Relaxed structures: Hf2ZrTiN4

In Hf2ZrTiN4, every Ti atom was replaced by V, Nb or Ru. Each began in the structure of Hf2ZrTiN4, and the atoms and the lattice relaxed within its symmetry.

Hf2ZrTiN4 (P4mm), relaxed in PBEsol:
{"group": "P4mm", "cell": {"a": 3.156, "c": 8.894}, "sites": [["Hf", "1a", 0, 0, 0.7484], ["Hf", "1b", 0.5, 0.5, 0.009], ["N", "1a", 0, 0, 0.0044], ["N", "1a", 0, 0, 0.4951], ["N", "1b", 0.5, 0.5, 0.2478], ["N", "1b", 0.5, 0.5, 0.7526], ["Ti", "1a", 0, 0, 0.2517], ["Zr", "1b", 0.5, 0.5, 0.4909]]}

Hf2ZrTiN4 (P4mm), relaxed in HSE06:
{"group": "P4mm", "cell": {"a": 3.162, "c": 8.948}, "sites": [["Hf", "1a", 0, 0, 0.7482], ["Hf", "1b", 0.5, 0.5, 0.0099], ["N", "1a", 0, 0, 0.0038], ["N", "1a", 0, 0, 0.4959], ["N", "1b", 0.5, 0.5, 0.2479], ["N", "1b", 0.5, 0.5, 0.7524], ["Ti", "1a", 0, 0, 0.252], ["Zr", "1b", 0.5, 0.5, 0.4898]]}

Hf2ZrTiN4 (P4mm), relaxed in HISS:
{"group": "P4mm", "cell": {"a": 3.155, "c": 8.93}, "sites": [["Hf", "1a", 0, 0, 0.7483], ["Hf", "1b", 0.5, 0.5, 0.0108], ["N", "1a", 0, 0, 0.0028], ["N", "1a", 0, 0, 0.497], ["N", "1b", 0.5, 0.5, 0.2477], ["N", "1b", 0.5, 0.5, 0.7525], ["Ti", "1a", 0, 0, 0.2521], ["Zr", "1b", 0.5, 0.5, 0.4888]]}

Hf2ZrVN4 (P4mm), spin-polarized, not the ground state, unstable to distortion according to a learned potential, relaxed in HSE06 (doubtful):
{"group": "P4mm", "cell": {"a": 3.182, "c": 8.923}, "sites": [["Hf", "1a", 0, 0, 0.7482], ["Hf", "1b", 0.5, 0.5, 0.0146], ["N", "1a", 0, 0, 0.0019], ["N", "1a", 0, 0, 0.4981], ["N", "1b", 0.5, 0.5, 0.2479], ["N", "1b", 0.5, 0.5, 0.7523], ["V", "1a", 0, 0, 0.2516], ["Zr", "1b", 0.5, 0.5, 0.4855]]}

Hf2ZrVN4 (P4mm), spin-polarized, not the ground state, unstable to distortion according to a learned potential, relaxed in HISS (doubtful):
{"group": "P4mm", "cell": {"a": 3.177, "c": 8.927}, "sites": [["Hf", "1a", 0, 0, 0.7486], ["Hf", "1b", 0.5, 0.5, 0.0143], ["N", "1a", 0, 0, 0.0011], ["N", "1a", 0, 0, 0.4987], ["N", "1b", 0.5, 0.5, 0.2479], ["N", "1b", 0.5, 0.5, 0.7525], ["V", "1a", 0, 0, 0.2507], ["Zr", "1b", 0.5, 0.5, 0.4861]]}

Hf2ZrNbN4 (P4mm), unstable to distortion according to a learned potential, relaxed in HSE06:
{"group": "P4mm", "cell": {"a": 3.177, "c": 9.025}, "sites": [["Hf", "1a", 0, 0, 0.7485], ["Hf", "1b", 0.5, 0.5, 0.0074], ["N", "1a", 0, 0, 0.5021], ["N", "1a", 0, 0, 0.9988], ["N", "1b", 0.5, 0.5, 0.2475], ["N", "1b", 0.5, 0.5, 0.752], ["Nb", "1a", 0, 0, 0.2524], ["Zr", "1b", 0.5, 0.5, 0.4914]]}

Hf2ZrRuN4 (P4mm), relaxed in HSE06:
{"group": "P4mm", "cell": {"a": 3.18, "c": 8.911}, "sites": [["Hf", "1a", 0, 0, 0.749], ["Hf", "1b", 0.5, 0.5, 0.0162], ["N", "1a", 0, 0, 0.0033], ["N", "1a", 0, 0, 0.4981], ["N", "1b", 0.5, 0.5, 0.2482], ["N", "1b", 0.5, 0.5, 0.7512], ["Ru", "1a", 0, 0, 0.2516], ["Zr", "1b", 0.5, 0.5, 0.4824]]}

Hf2ZrRuN4 (P4mm), relaxed in HISS:
{"group": "P4mm", "cell": {"a": 3.171, "c": 8.914}, "sites": [["Hf", "1a", 0, 0, 0.7492], ["Hf", "1b", 0.5, 0.5, 0.0156], ["N", "1a", 0, 0, 0.0032], ["N", "1a", 0, 0, 0.4979], ["N", "1b", 0.5, 0.5, 0.2483], ["N", "1b", 0.5, 0.5, 0.7513], ["Ru", "1a", 0, 0, 0.2509], ["Zr", "1b", 0.5, 0.5, 0.4836]]}

Hf2ZrVN4 (P4mm), held on the lattice of Hf2ZrTiN4, spin-polarized, relaxed in PBEsol:
{"group": "P4mm", "cell": {"a": 3.156, "c": 8.894}, "sites": [["Hf", "1a", 0, 0, 0.7484], ["Hf", "1b", 0.5, 0.5, 0.013], ["N", "1a", 0, 0, 0.005], ["N", "1a", 0, 0, 0.495], ["N", "1b", 0.5, 0.5, 0.2477], ["N", "1b", 0.5, 0.5, 0.7522], ["V", "1a", 0, 0, 0.2522], ["Zr", "1b", 0.5, 0.5, 0.4865]]}

Hf2ZrVN4 (P4mm), held on the lattice of Hf2ZrTiN4, spin-polarized, relaxed in HSE06 (doubtful):
{"group": "P4mm", "cell": {"a": 3.162, "c": 8.948}, "sites": [["Hf", "1a", 0, 0, 0.7482], ["Hf", "1b", 0.5, 0.5, 0.015], ["N", "1a", 0, 0, 0.0019], ["N", "1a", 0, 0, 0.4982], ["N", "1b", 0.5, 0.5, 0.2479], ["N", "1b", 0.5, 0.5, 0.7522], ["V", "1a", 0, 0, 0.2515], ["Zr", "1b", 0.5, 0.5, 0.485]]}

Hf2ZrVN4 (P4mm), held on the lattice of Hf2ZrTiN4, spin-polarized, relaxed in HISS (doubtful):
{"group": "P4mm", "cell": {"a": 3.155, "c": 8.93}, "sites": [["Hf", "1a", 0, 0, 0.7486], ["Hf", "1b", 0.5, 0.5, 0.0146], ["N", "1a", 0, 0, 0.0012], ["N", "1a", 0, 0, 0.4986], ["N", "1b", 0.5, 0.5, 0.2479], ["N", "1b", 0.5, 0.5, 0.7524], ["V", "1a", 0, 0, 0.2508], ["Zr", "1b", 0.5, 0.5, 0.4859]]}
